Relaxed structures: Y5S7

One point defect at a time was put into Y5S7: S vacancy (site 4 of 4); Y vacancy (site 3 of 3); S interstitial. The perfect cell has 36 atoms. Its lattice was held, and the atoms relaxed.

A neutral S vacancy (site 4 of 4) in Y5S7 (C2/m), 36-atom cell, relaxed in r2SCAN:
35
Lattice="6.4247 -5.7165 0.0013 -6.4247 -5.7165 -0.0013 2.9388 0 -11.2283" pbc="T T T"
Y 2.987 -7.661 -11.225
Y 9.36 -5.716 -11.223
Y 2.987 -3.772 -11.225
S 4.864 -9.539 -10.669
S 4.833 -5.716 -10.651
S 4.864 -1.894 -10.669
Y 6.266 -7.63 -9.126
Y -0.209 -5.716 -9.086
Y 6.266 -3.803 -9.126
S 1.764 -7.595 -8.848
S 8.212 -5.716 -8.799
S 1.764 -3.838 -8.848
S -1.448 -7.626 -7.262
S 4.999 -5.716 -7.258
S -1.448 -3.807 -7.262
Y 3.12 -7.615 -6.518
Y -3.291 -5.716 -6.463
Y 3.12 -3.818 -6.518
S 1.43 -5.716 -5.662
S 1.473 -9.522 -5.592
S 1.473 -1.91 -5.592
Y -0.216 -7.624 -4.729
Y 6.218 -5.716 -4.722
Y -0.216 -3.809 -4.729
S 4.357 -7.616 -3.972
S 4.357 -3.817 -3.972
S -2.041 -5.716 -3.873
S 1.161 -7.592 -2.422
S -5.25 -5.716 -2.404
S 1.161 -3.841 -2.422
Y -3.344 -7.662 -2.133
Y 3.144 -5.716 -2.069
Y -3.344 -3.771 -2.133
S -1.871 -9.501 -0.586
S -1.871 -1.932 -0.586

A neutral S vacancy (site 4 of 4) in Y5S7 (C2/m), 36-atom cell, relaxed in PBEsol:
35
Lattice="6.3459 -5.6504 -0.0014 -6.3459 -5.6504 0.0014 2.9073 0 -11.08" pbc="T T T"
Y 2.992 -7.602 -11.07
Y 9.243 -5.65 -11.067
Y 2.992 -3.699 -11.07
S 4.842 -9.442 -10.54
S 4.793 -5.65 -10.509
S 4.842 -1.859 -10.54
Y 6.196 -7.541 -8.995
Y 6.196 -3.76 -8.995
Y -0.218 -5.65 -8.9
S 1.75 -7.499 -8.738
S 8.128 -5.65 -8.663
S 1.75 -3.801 -8.738
S -1.436 -7.55 -7.188
S 4.954 -5.65 -7.177
S -1.436 -3.751 -7.188
Y 3.085 -7.52 -6.439
Y -3.236 -5.65 -6.352
Y 3.085 -3.781 -6.439
S 1.37 -5.65 -5.655
S 1.477 -9.409 -5.475
S 1.477 -1.892 -5.475
Y -0.233 -7.536 -4.677
Y 6.134 -5.65 -4.663
Y -0.233 -3.764 -4.677
S 4.292 -7.519 -3.909
S 4.292 -3.782 -3.909
S -2.005 -5.65 -3.776
S 1.129 -7.471 -2.404
S -5.202 -5.65 -2.369
S 1.129 -3.83 -2.404
Y -3.329 -7.595 -2.153
Y -3.329 -3.706 -2.153
Y 3.127 -5.65 -2.035
S -1.851 -9.379 -0.577
S -1.851 -1.921 -0.577

A neutral S vacancy (site 4 of 4) in Y5S7 (C2/m), 36-atom cell, relaxed in r2SCAN+rVV10:
35
Lattice="6.4009 -5.6991 -0.0022 -6.4009 -5.6991 0.0022 2.934 0 -11.1833" pbc="T T T"
Y 2.979 -7.634 -11.181
Y 9.33 -5.699 -11.181
Y 2.979 -3.764 -11.181
S 4.853 -9.509 -10.628
S 4.825 -5.699 -10.609
S 4.853 -1.889 -10.628
Y 6.248 -7.606 -9.083
Y 6.248 -3.792 -9.083
Y -0.202 -5.699 -9.048
S 1.768 -7.571 -8.81
S 8.194 -5.699 -8.763
S 1.768 -3.827 -8.81
S -1.436 -7.604 -7.237
S 4.988 -5.699 -7.236
S -1.436 -3.794 -7.237
Y 3.116 -7.592 -6.492
Y 3.116 -3.807 -6.492
Y -3.271 -5.699 -6.432
S 1.471 -9.494 -5.57
S 1.428 -5.699 -5.639
S 1.471 -1.904 -5.57
Y -0.215 -7.601 -4.711
Y 6.194 -5.699 -4.707
Y -0.215 -3.797 -4.711
S 4.34 -7.592 -3.953
S 4.34 -3.806 -3.953
S -2.033 -5.699 -3.85
S 1.152 -7.57 -2.416
S -5.237 -5.699 -2.393
S 1.152 -3.828 -2.416
Y -3.33 -7.636 -2.124
Y 3.132 -5.699 -2.072
Y -3.33 -3.763 -2.124
S -1.867 -9.473 -0.582
S -1.867 -1.925 -0.582

A neutral Y vacancy (site 3 of 3) in Y5S7 (C2/m), 36-atom cell, relaxed in r2SCAN:
35
Lattice="6.4247 -5.7165 0.0013 -6.4247 -5.7165 -0.0013 2.9388 0 -11.2283" pbc="T T T"
Y 2.893 -7.587 -11.195
Y 2.893 -3.846 -11.195
Y -3.392 -5.716 -11.127
S 4.777 -9.458 -10.732
S 4.825 -5.716 -10.66
S 4.777 -1.975 -10.732
Y 6.295 -7.777 -9.143
Y 6.295 -3.656 -9.143
S 1.836 -7.65 -8.792
S 8.097 -5.716 -8.813
S 1.836 -3.783 -8.792
S -1.452 -7.713 -7.178
S 4.99 -5.716 -7.223
S -1.452 -3.72 -7.178
Y -3.174 -5.716 -6.661
Y 3.145 -7.605 -6.552
Y 3.145 -3.828 -6.552
S 1.508 -9.546 -5.566
S 1.508 -1.887 -5.566
S 1.532 -5.716 -5.44
Y -0.242 -7.628 -4.729
Y 6.212 -5.716 -4.723
Y -0.242 -3.805 -4.729
S -2.072 -5.716 -4.095
S 4.395 -7.606 -3.945
S 4.395 -3.827 -3.945
S 1.153 -7.616 -2.418
S -5.282 -5.716 -2.395
S 1.153 -3.817 -2.418
Y -3.382 -7.627 -2.067
Y 3.049 -5.716 -2.112
Y -3.382 -3.806 -2.067
S -1.821 -5.716 -0.803
S -1.878 -9.54 -0.577
S -1.878 -1.893 -0.577

A neutral Y vacancy (site 3 of 3) in Y5S7 (C2/m), 36-atom cell, relaxed in PBEsol:
35
Lattice="6.3459 -5.6504 -0.0014 -6.3459 -5.6504 0.0014 2.9073 0 -11.08" pbc="T T T"
Y 2.848 -7.504 -11.039
Y -3.359 -5.65 -10.987
Y 2.848 -3.797 -11.039
S 4.728 -9.355 -10.595
S 4.728 -1.946 -10.595
S 4.773 -5.65 -10.53
Y 6.202 -7.67 -9.032
Y 6.202 -3.631 -9.032
S 1.788 -7.544 -8.659
S 7.996 -5.65 -8.693
S 1.788 -3.757 -8.659
S 4.95 -5.65 -7.162
S -1.412 -7.613 -7.101
S -1.412 -3.688 -7.101
Y -3.124 -5.65 -6.572
Y 3.126 -7.519 -6.469
Y 3.126 -3.782 -6.469
S 1.524 -9.436 -5.457
S 1.524 -1.864 -5.457
S 1.571 -5.65 -5.295
Y -0.23 -7.54 -4.668
Y 6.14 -5.65 -4.667
Y -0.23 -3.761 -4.668
S -2.042 -5.65 -4.019
S 4.349 -7.521 -3.885
S 4.349 -3.779 -3.885
S 1.121 -7.534 -2.378
S -5.227 -5.65 -2.366
S 1.121 -3.767 -2.378
Y -3.338 -7.538 -2.075
Y 3 -5.65 -2.126
Y -3.338 -3.763 -2.075
S -1.819 -5.65 -0.781
S -1.876 -9.433 -0.577
S -1.876 -1.868 -0.577

A neutral Y vacancy (site 3 of 3) in Y5S7 (C2/m), 36-atom cell, relaxed in r2SCAN+rVV10:
35
Lattice="6.4009 -5.6991 -0.0022 -6.4009 -5.6991 0.0022 2.934 0 -11.1833" pbc="T T T"
Y 2.885 -7.565 -11.145
Y -3.375 -5.699 -11.081
Y 2.885 -3.833 -11.145
S 4.769 -9.433 -10.686
S 4.769 -1.965 -10.686
S 4.815 -5.699 -10.618
Y 6.273 -7.749 -9.107
Y 6.273 -3.649 -9.107
S 1.819 -7.606 -8.751
S 8.076 -5.699 -8.778
S 1.819 -3.792 -8.751
S -1.435 -7.684 -7.157
S 4.984 -5.699 -7.208
S -1.435 -3.714 -7.157
Y -3.154 -5.699 -6.633
Y 3.141 -7.582 -6.53
Y 3.141 -3.816 -6.53
S 1.514 -9.517 -5.537
S 1.514 -1.881 -5.537
S 1.547 -5.699 -5.396
Y -0.236 -7.605 -4.71
Y 6.191 -5.699 -4.708
Y -0.236 -3.793 -4.71
S -2.063 -5.699 -4.068
S 4.38 -7.585 -3.93
S 4.38 -3.813 -3.93
S 1.139 -7.596 -2.406
S -5.269 -5.699 -2.385
S 1.139 -3.802 -2.406
Y -3.366 -7.603 -2.07
Y 3.034 -5.699 -2.119
Y -3.366 -3.796 -2.07
S -1.822 -5.699 -0.79
S -1.874 -9.513 -0.578
S -1.874 -1.886 -0.578

A neutral S interstitial in Y5S7 (C2/m), 36-atom cell, relaxed in r2SCAN:
{"group": "C2/m", "cell": {"a": 12.849, "b": 11.433, "c": 11.607, "beta": 104.66}, "sites": [["S", "4g", 0, 0.3343, 0], ["S", "4i", 0.045, 0.5, 0.2854], ["S", "4i", 0.0749, 0, 0.1026], ["S", "4i", 0.1556, 0, 0.5571], ["S", "4i", 0.2398, 0, 0.858], ["S", "8j", 0.0415, 0.1775, 0.2905], ["S", "8j", 0.1593, 0.3344, 0.549], ["S", "8j", 0.228, 0.322, 0.851], ["Y", "2d", 0, 0.5, 0.5], ["Y", "4h", 0, 0.1688, 0.5], ["Y", "4i", 0.1142, 0.5, 0.9159], ["Y", "4i", 0.1956, 0, 0.322], ["Y", "8j", 0.1052, 0.1552, 0.9283], ["Y", "8j", 0.2001, 0.3324, 0.307]]}

A neutral S interstitial in Y5S7 (C2/m), 36-atom cell, relaxed in PBEsol:
{"group": "C2/m", "cell": {"a": 12.692, "b": 11.301, "c": 11.455, "beta": 104.71}, "sites": [["S", "4g", 0, 0.3343, 0], ["S", "4i", 0.044, 0.5, 0.2848], ["S", "4i", 0.0741, 0, 0.1029], ["S", "4i", 0.157, 0, 0.5571], ["S", "4i", 0.2398, 0, 0.8559], ["S", "8j", 0.0412, 0.1764, 0.2894], ["S", "8j", 0.1596, 0.3336, 0.5477], ["S", "8j", 0.2288, 0.3235, 0.8492], ["Y", "2d", 0, 0.5, 0.5], ["Y", "4h", 0, 0.1678, 0.5], ["Y", "4i", 0.1149, 0.5, 0.9169], ["Y", "4i", 0.198, 0, 0.3229], ["Y", "8j", 0.1058, 0.1551, 0.9286], ["Y", "8j", 0.1996, 0.3324, 0.3061]]}

A neutral S interstitial in Y5S7 (C2/m), 36-atom cell, relaxed in r2SCAN+rVV10:
{"group": "C2/m", "cell": {"a": 12.802, "b": 11.398, "c": 11.562, "beta": 104.72}, "sites": [["S", "4g", 0, 0.3344, 0], ["S", "4i", 0.0444, 0.5, 0.2851], ["S", "4i", 0.075, 0, 0.1027], ["S", "4i", 0.156, 0, 0.5573], ["S", "4i", 0.2399, 0, 0.8574], ["S", "8j", 0.0409, 0.1774, 0.2901], ["S", "8j", 0.1595, 0.3342, 0.5487], ["S", "8j", 0.2281, 0.3222, 0.8505], ["Y", "2d", 0, 0.5, 0.5], ["Y", "4h", 0, 0.1685, 0.5], ["Y", "4i", 0.1145, 0.5, 0.9161], ["Y", "4i", 0.1962, 0, 0.3223], ["Y", "8j", 0.1054, 0.1552, 0.9284], ["Y", "8j", 0.1998, 0.3324, 0.3065]]}
